Y2RhZn (P4/mmm)

The starting structure is that of YRh (Pm-3m), with half of the Rh replaced by Zn in one ordered arrangement.

How was it computed?
Structure relaxed by PBE in the program VASP. Also run on that structure: r2SCAN (Quantum ESPRESSO). Relaxed separately: the machine-learned potential MACE-MPA-0 and PBEsol (Quantum ESPRESSO).

Computing times, on virtual CPUs of a shared server
Method | k-points | One run
PBE (VASP) | 11×11×5 | not given
PBEsol (Quantum ESPRESSO) | 11×11×5 | 2.1 min on 2 CPUs
r2SCAN (Quantum ESPRESSO) | 11×11×5 | 11 min on 2 CPUs
MACE-MPA-0 | n/a | under 1 s on 1 CPU
One run is the wall time to compute the 4-atom cell from scratch, at fixed geometry with those k-points, plus any analysis of its bands, orbitals and charges, which differs between methods.

The density of states is a broadened average over interpolated bands, and can be 20% or more from the value at the Fermi level itself. The Fermi velocity is from interpolated bands, which at times puts it 10 to 20% too low.

Where are the atoms?
The crystal is tetragonal (P4/mmm). Its primitive cell in POSCAR format:
Y2RhZn
1.0
-3.5053 0 0
0 -3.5053 0
0 0 7.0046
Zn Y Rh
1 2 1
Direct
0 0 0.5
0.5 0.5 0.2386
0.5 0.5 0.7614
0 0 0

What does the calculation predict?
Property | Method and value
Formation energy (eV/atom) | PBE gives −0.601, MACE-MPA-0 gives −0.619, PBEsol gives −0.584
Volume per atom (Å³) | PBE gives 21.52, MACE-MPA-0 gives 21.53, PBEsol gives 20.54
Bulk modulus (GPa) | PBE gives 79, MACE-MPA-0 gives 79
Density of states at E_F (states/eV per atom) | PBE gives 0.72, r2SCAN gives 0.66, PBEsol gives 0.70
Shear modulus (GPa) | PBE gives 30, MACE-MPA-0 gives 34
Debye temperature from elasticity (K) | PBE gives 255, MACE-MPA-0 gives 270
Highest phonon at Γ (cm⁻¹) | PBE gives 178, MACE-MPA-0 gives 149
Mean Fermi velocity (10⁵ m/s) | PBE gives 4.1, r2SCAN gives 4.6, PBEsol gives 4.2

It has no band gap in PBE, and the states at the Fermi level are mainly Y d and Rh d. With 14×14×7 k-points in place of 11×11×5, PBE gives a density of states at E_F of 0.66 states/eV per atom and a mean Fermi velocity of 5.0 × 10⁵ m/s.

What is known of its stability?
At 0 K, PBE finds no imaginary vibration at the zone centre.